Crystal record: Tl2NbBr6 (C2/m)

The starting structure is a calculated one from the Alexandria database (agm003485199).

Method
We optimised the atoms and lattice with plane-wave r2SCAN in VASP, keeping the symmetry. For comparison we relaxed it with PBEsol (VASP) and the machine-learned potential MACE-MPA-0.

Computing times, on virtual CPUs of a shared Intel Xeon server
Method | k-points | One run
r2SCAN (VASP) | 5×5×5 | not given
r2SCAN (GPAW) | 5×5×5 | 3.8 min on 8 CPUs
PBEsol (VASP) | 5×5×5 | not given
LAK (VASP) | 5×5×5 | not given
MS-B86bl (VASP) | 5×5×5 | not given
MACE-MPA-0 | n/a | under 1 s on 1 CPU
PBEsol+DMFT (w2dynamics) | 6×6×6 | not given
One run is the wall time to compute the 9-atom cell from scratch, at fixed geometry with those k-points, plus any analysis of its bands, orbitals and charges, which differs between methods. DMFT's k-points and times are for primitive cells, which can have fewer atoms, and one run covers its bands and all the iterations of its loop.

The formation energy's elemental references include the Br2 molecule. The density of states is a broadened average over interpolated bands, and can be 20% or more from the value at the Fermi level itself.

Structure
The crystal is monoclinic (C2/m). Its primitive cell in POSCAR format:
Tl2NbBr6
1.0
6.3356 -3.6973 -0.0643
6.3356 3.6973 -0.0643
-4.405 0 6.1621
Br Nb Tl
6 1 2
Direct
0.246 0.246 0.3043
0.754 0.754 0.6957
0.7873 0.2773 0.7946
0.2127 0.7227 0.2054
0.7227 0.2127 0.2054
0.2773 0.7873 0.7946
0 0 0
0.2484 0.2484 0.753
0.7516 0.7516 0.247

Properties
Property | r2SCAN | PBEsol | MACE-MPA-0
Formation energy (eV/atom) | −1.150 | −0.991 | −1.066
Volume per atom (Å³) | 31.84 | 30.01 | 35.14
Density of states at E_F (states/eV per atom) | 1.09 | 0.95 | n/a

It has no band gap in r2SCAN, and the states at the Fermi level are mainly Nb d. Dynamical mean-field theory (PBEsol+DMFT in w2dynamics; U = 3.1 eV and J = 0.48 eV on Nb d; a static U of 3 eV on Br p) describes the paramagnet at 600 K. Such results depend on U and J, and some true Mott insulators stay metals. The paramagnet is a bad metal, in which d electrons of Nb scatter too strongly to form quasiparticles, so it has no mass enhancement. It has unscreened d moments of up to 0.9 μB.

Stability
At 0 K, MACE-MPA-0 finds a vibration that is very soft or unstable.